Relaxed structures: PuRu3C

The amount of Hf in PuRu3C was varied, by putting it in place of one Pu atom in cells of 35 and 20 atoms. In each cell the atoms and the lattice relaxed.

Hf substituting for Pu in PuRu3C (Pm-3m), 14.3% Hf, spin-polarized, relaxed in PBEsol:
{"group": "R-3", "cell": {"a": 15.334, "c": 7.097}, "sites": [["C", "3b", 0, 0, 0.5], ["C", "18f", 0.0475, 0.8096, 0.1667], ["Hf", "3a", 0, 0, 0], ["Pu", "18f", 0.0476, 0.8095, 0.6659], ["Ru", "9e", 0, 0.5, 0], ["Ru", "18f", 0.0233, 0.906, 0.3291], ["Ru", "18f", 0.0235, 0.4051, 0.3344], ["Ru", "18f", 0.0703, 0.211, 0.0003]]}

Hf substituting for Pu in PuRu3C (Pm-3m), 25% Hf, spin-polarized, relaxed in PBEsol (doubtful):
{"group": "Im-3m", "cell": {"a": 8.182}, "sites": [["C", "8c", 0.25, 0.25, 0.25], ["Hf", "2a", 0, 0, 0], ["Pu", "6b", 0, 0, 0.5], ["Ru", "24h", 0, 0.2471, 0.2471]]}

Hf substituting for Pu in PuRu3C (Pm-3m), 25% Hf, spin-polarized, relaxed in HSE06:
{"group": "Im-3m", "cell": {"a": 8.206}, "sites": [["C", "8c", 0.25, 0.25, 0.25], ["Hf", "2a", 0, 0, 0], ["Pu", "6b", 0, 0, 0.5], ["Ru", "24h", 0, 0.2469, 0.2469]]}
